Magnetic moments of Ca5Ni9P7 (P-6)

The starting structure is Materials Project mp-1214124.

Method
VASP relaxed the atoms and the lattice in PBE, with PBE PAW potentials (P, Ca_pv, Ni_pv), a 520 eV cutoff, Gaussian smearing of 0.1 eV and 3×3×7 k-points along the computed cell's own vectors. The spins are collinear and spin–orbit coupling is left out, so no moment has an orbital part. An atom's moment is the part within a sphere round it, so the atoms' moments needn't add up to the cell's.

Computing times, on virtual CPUs of a shared Intel Xeon server
Method | k-points | Work | Runs | Total CPU time
PBE (VASP) | 3×3×7 | 1 cell of 21 atoms, relaxed | 4 | 3.6 h
A total includes any relaxation, mostly from another method's geometry, and further runs for band edges, spin states, other properties or references, whose cells and meshes can differ.

The PBE formation energy is against the pure elements, each relaxed by the same method, and has no fitted corrections. In a test on known compounds, such values lay typically 0.05 eV per atom from measured enthalpies, and over 0.18 in one case of ten. It doesn't show whether the crystal is stable against other compounds.

Structure
The crystal is hexagonal (P-6). Its 21-atom cell in POSCAR format:
Ca5Ni9P7
1.0
9.9577 0 0
-4.9788 8.6236 0
0 0 3.7878
P Ca Ni
7 5 9
Direct
0.9423 0.7568 0.5
0.2432 0.1855 0.5
0.8145 0.0577 0.5
0.0967 0.4135 0
0.5865 0.6831 0
0.3169 0.9033 0
0.6667 0.3333 0
0 0 0
0.3333 0.6667 0.5
0.9067 0.4628 0.5
0.5372 0.444 0.5
0.556 0.0933 0.5
0.7327 0.7934 0.5
0.2066 0.9393 0.5
0.0607 0.2673 0.5
0.0672 0.7464 0
0.2536 0.3208 0
0.6792 0.9328 0
0.784 0.6316 0
0.3684 0.1523 0
0.8477 0.216 0

Spin moments in μB, in the same order of atoms:
PBE: 0.00 0.00 0.00 0.00 0.00 0.00 0.00 0.00 0.00 0.00 0.00 0.00 0.00 0.00 0.00 0.00 0.00 0.00 0.00 0.00 0.00

Results
Net spin moment of the 21-atom cell: PBE gives 0.00 μB
Formation energy: PBE gives −0.793 eV/atom
Volume: PBE gives 15.49 Å³ per atom

In PBE the state given has no atom with a moment of 0.1 μB or more, and no gap or one of under 0.1 eV. Its spins started with sizes of 1.5 μB on Ni. The crystal was first relaxed from a start with parallel spins, and two other patterns of signs were then tried at that geometry. Both ended with much the same moments as the first. An order that wasn't tried may lie lower. The relaxation kept the symmetry of the atoms and their starting spins. Any distortions of under 0.02 Å were then averaged out.